Relaxed structures: Ge7Si5

The amount of In in Ge7Si5 was varied, by putting it in place of one Si atom (site 5 of 5) in cells of 36, 24 and 12 atoms. In each cell the atoms and the lattice relaxed.

Ge7Si5 (Cm), relaxed in LDA (VASP):
{"group": "Cm", "cell": {"a": 14.562, "b": 3.912, "c": 9.344, "beta": 106.03}, "sites": [["Ge", "2a", 0.1305, 0.5, 0.7038], ["Ge", "2a", 0.2549, 0.5, 0.5729], ["Ge", "2a", 0.2957, 0, 0.0331], ["Ge", "2a", 0.3669, 0, 0.3011], ["Ge", "2a", 0.4116, 0.5, 0.7542], ["Ge", "2a", 0.4256, 0, 0.9129], ["Ge", "2a", 0.4688, 0.5, 0.3678], ["Si", "2a", 0.0355, 0, 0.631], ["Si", "2a", 0.0788, 0.5, 0.0941], ["Si", "2a", 0.0924, 0, 0.2407], ["Si", "2a", 0.1987, 0.5, 0.9674], ["Si", "2a", 0.2406, 0, 0.4211]]}

In substituting for Si (site 5 of 5) in Ge7Si5 (Cm), 6.67% In, relaxed in r2SCAN (VASP):
36
Lattice="-2.5859 0 9.0778 7.3569 5.8988 0.0064 -7.3569 5.8988 -0.0064" pbc="T T T"
Ge 4.266 3.927 0.309
Ge -3.05 5.899 0.279
Ge 4.266 7.87 0.309
Si 0.897 1.957 0.834
Si 0.897 9.841 0.834
Si 0.916 5.899 0.853
Si -6.757 5.899 2.082
Si 0.766 3.91 2.186
Si 0.766 7.887 2.186
Ge -2.75 1.982 2.737
Ge -2.604 5.899 2.672
Ge -2.75 9.816 2.737
Ge -1.364 3.919 3.33
Ge 5.902 5.899 3.34
Ge -1.364 7.878 3.33
Si 2.456 3.932 3.84
In -4.907 5.899 3.793
Si 2.456 7.865 3.84
Ge 2.274 5.899 5.199
Ge -5.115 3.832 5.292
Ge -5.115 7.965 5.292
Si -1.127 3.937 5.724
Si -8.458 5.899 5.717
Si -1.127 7.86 5.724
Ge 0.084 1.99 6.426
Ge 0.103 5.899 6.391
Ge 0.084 9.807 6.426
Ge -3.257 3.915 6.837
Ge 4.108 5.899 6.847
Ge -3.257 7.883 6.837
Ge -3.452 1.978 8.285
Ge -3.438 5.899 8.254
Ge -3.452 9.819 8.285
Si -6.937 3.945 8.795
Si 0.428 5.899 8.782
Si -6.937 7.853 8.795

In substituting for Si (site 5 of 5) in Ge7Si5 (Cm), 6.67% In, relaxed in PBEsol (GPAW):
36
Lattice="-2.5807 0 9.0893 7.3604 5.9059 0.0116 -7.3604 5.9059 -0.0116" pbc="T T T"
Ge 4.269 3.932 0.315
Ge -3.05 5.906 0.278
Ge 4.269 7.879 0.315
Si 0.898 1.959 0.837
Si 0.898 9.853 0.837
Si 0.915 5.906 0.857
Si -6.754 5.906 2.083
Si 0.774 3.915 2.186
Si 0.774 7.897 2.186
Ge -2.749 1.988 2.741
Ge -2.609 5.906 2.677
Ge -2.749 9.824 2.741
Ge -1.359 3.925 3.332
Ge -1.359 7.886 3.332
Ge 5.904 5.906 3.35
Si 2.456 3.934 3.847
In -4.908 5.906 3.789
Si 2.456 7.877 3.847
Ge 2.279 5.906 5.208
Ge -5.117 3.849 5.291
Ge -5.117 7.962 5.291
Si -1.12 3.943 5.729
Si -8.456 5.906 5.718
Si -1.12 7.869 5.729
Ge 0.085 1.991 6.441
Ge 0.11 5.906 6.404
Ge 0.085 9.82 6.441
Ge -3.256 3.92 6.841
Ge -3.256 7.892 6.841
Ge 4.114 5.906 6.859
Ge -3.447 1.981 8.294
Ge -3.43 5.906 8.262
Ge -3.447 9.83 8.294
Si -6.935 3.95 8.808
Si 0.432 5.906 8.799
Si -6.935 7.862 8.808

In substituting for Si (site 5 of 5) in Ge7Si5 (Cm), 6.67% In, relaxed in LDA (VASP):
36
Lattice="-2.5723 0 9.0359 7.3204 5.8799 0.007 -7.3204 5.8799 -0.007" pbc="T T T"
Ge 4.246 3.915 0.31
Ge -3.034 5.88 0.277
Ge 4.246 7.844 0.31
Si 0.895 1.951 0.833
Si 0.895 9.809 0.833
Si 0.91 5.88 0.851
Si -6.719 5.88 2.076
Si 0.767 3.899 2.172
Si 0.767 7.861 2.172
Ge -2.735 1.979 2.728
Ge -2.598 5.88 2.664
Ge -2.735 9.781 2.728
Ge -1.354 3.908 3.313
Ge 5.871 5.88 3.325
Ge -1.354 7.852 3.313
Si 2.441 3.919 3.824
In -4.882 5.88 3.773
Si 2.441 7.841 3.824
Ge 2.263 5.88 5.173
Ge -5.093 3.832 5.257
Ge -5.093 7.928 5.257
Si -1.118 3.926 5.696
Si -8.414 5.88 5.691
Si -1.118 7.834 5.696
Ge 0.08 1.983 6.399
Ge 0.104 5.88 6.364
Ge 0.08 9.777 6.399
Ge -3.242 3.904 6.802
Ge 4.088 5.88 6.816
Ge -3.242 7.856 6.802
Ge -3.434 1.972 8.246
Ge -3.418 5.88 8.214
Ge -3.434 9.788 8.246
Si 0.425 5.88 8.746
Si -6.902 3.932 8.759
Si -6.902 7.828 8.759

In substituting for Si (site 5 of 5) in Ge7Si5 (Cm), 10% In, relaxed in r2SCAN (VASP):
24
Lattice="7.3902 -1.9452 -0.023 -0.0157 -7.8392 -0.0195 2.6373 3.9022 -9.1281" pbc="T T T"
Ge 6.962 -3.925 -8.878
Ge 6.921 -0.019 -8.845
Si 3.539 -1.96 -8.279
Si 3.545 1.925 -8.331
Si 3.235 -3.969 -7.077
Si 3.383 0.004 -6.926
Ge 7.362 -3.896 -6.47
Ge 7.256 -0.006 -6.398
Ge 8.593 -5.891 -5.848
Ge 8.642 -1.944 -5.802
In 5.08 -3.906 -5.34
Si 5.096 -0.01 -5.301
Ge 4.839 -6.001 -3.813
Ge 4.85 -1.852 -3.777
Si 1.502 -3.921 -3.415
Si 1.443 -0.003 -3.372
Ge 2.674 -5.916 -2.68
Ge 2.679 -1.936 -2.673
Ge 6.744 -5.884 -2.323
Ge 6.722 -1.917 -2.24
Ge 6.543 -7.794 -0.823
Ge 6.504 -3.939 -0.85
Si 3 -5.882 -0.29
Si 3.026 -1.944 -0.297

In substituting for Si (site 5 of 5) in Ge7Si5 (Cm), 10% In, relaxed in PBEsol (GPAW):
24
Lattice="7.396 -1.946 -0.0223 -0.0163 -7.8445 -0.0213 2.6382 3.903 -9.1359" pbc="T T T"
Ge 6.967 -3.928 -8.887
Ge 6.928 -0.021 -8.853
Si 3.541 -1.962 -8.28
Si 3.55 1.922 -8.339
Si 3.245 -3.976 -7.082
Si 3.39 0.003 -6.934
Ge 7.358 -3.898 -6.473
Ge 7.26 -0.007 -6.404
Ge 8.6 -5.895 -5.857
Ge 8.65 -1.945 -5.81
In 5.081 -3.91 -5.341
Si 5.098 -0.011 -5.307
Ge 4.838 -6 -3.822
Ge 4.851 -1.862 -3.783
Si 1.507 -3.923 -3.425
Si 1.44 -0.003 -3.378
Ge 2.673 -5.92 -2.68
Ge 2.678 -1.936 -2.673
Ge 6.751 -5.888 -2.333
Ge 6.726 -1.92 -2.241
Ge 6.511 -3.946 -0.851
Ge 6.55 -7.797 -0.824
Si 2.997 -5.884 -0.286
Si 3.028 -1.944 -0.293

In substituting for Si (site 5 of 5) in Ge7Si5 (Cm), 10% In, relaxed in LDA (VASP):
24
Lattice="7.3568 -1.9388 -0.0158 -0.0128 -7.8023 -0.017 2.6156 3.8858 -9.0887" pbc="T T T"
Ge 6.921 -3.904 -8.832
Ge 6.882 -0.018 -8.802
Si 3.52 1.915 -8.293
Si 3.513 -1.949 -8.235
Si 3.229 -3.949 -7.039
Si 3.367 0.005 -6.896
Ge 7.316 -3.879 -6.432
Ge 7.216 -0.007 -6.366
Ge 8.552 -5.863 -5.814
Ge 8.598 -1.935 -5.77
In 5.048 -3.889 -5.31
Si 5.065 -0.009 -5.275
Ge 4.816 -5.962 -3.798
Ge 4.827 -1.853 -3.763
Si 1.498 -3.903 -3.402
Si 1.434 -0.002 -3.359
Ge 2.661 -5.885 -2.661
Ge 2.663 -1.927 -2.657
Ge 6.713 -5.861 -2.311
Ge 6.688 -1.912 -2.223
Ge 6.517 -7.757 -0.809
Ge 6.476 -3.927 -0.839
Si 2.983 -5.855 -0.281
Si 3.012 -1.936 -0.29

In substituting for Si (site 5 of 5) in Ge7Si5 (Cm), 20% In, relaxed in r2SCAN (VASP):
12
Lattice="0 -3.9331 0 7.4597 1.9666 -0.047 -2.6886 0 9.2677" pbc="T T T"
Ge 4.371 0 0.259
Si 0.912 -1.967 0.819
Si 0.635 0 2.088
Ge 4.789 0 2.688
Ge 6.07 -1.967 3.326
In 2.494 0 3.839
Ge 2.17 -1.967 5.541
Si -1.194 0 5.827
Ge -0.007 -1.967 6.607
Ge 4.128 -1.967 6.949
Ge 3.904 0 8.389
Si 0.356 -1.967 8.993

In substituting for Si (site 5 of 5) in Ge7Si5 (Cm), 20% In, relaxed in PBEsol (GPAW):
12
Lattice="0 -3.9383 0 7.4591 1.9692 -0.0507 -2.693 0 9.2593" pbc="T T T"
Ge 4.375 0 0.256
Si 0.917 -1.969 0.823
Si 0.642 0 2.089
Ge 4.779 0 2.689
Ge 6.069 -1.969 3.317
In 2.493 0 3.843
Ge 2.158 -1.969 5.519
Si -1.197 0 5.817
Ge -0.016 -1.969 6.603
Ge 4.123 -1.969 6.931
Ge 3.901 0 8.374
Si 0.352 -1.969 8.991

In substituting for Si (site 5 of 5) in Ge7Si5 (Cm), 20% In, relaxed in LDA (VASP):
12
Lattice="0 -3.9188 0 7.4175 1.9594 -0.0498 -2.6771 0 9.2069" pbc="T T T"
Ge 4.349 0 0.255
Si 0.911 -1.959 0.819
Si 0.64 0 2.079
Ge 4.751 0 2.675
Ge 6.035 -1.959 3.302
In 2.478 0 3.822
Ge 2.149 -1.959 5.482
Si -1.19 0 5.786
Ge -0.013 -1.959 6.563
Ge 4.099 -1.959 6.892
Ge 3.88 0 8.328
Si 0.351 -1.959 8.939
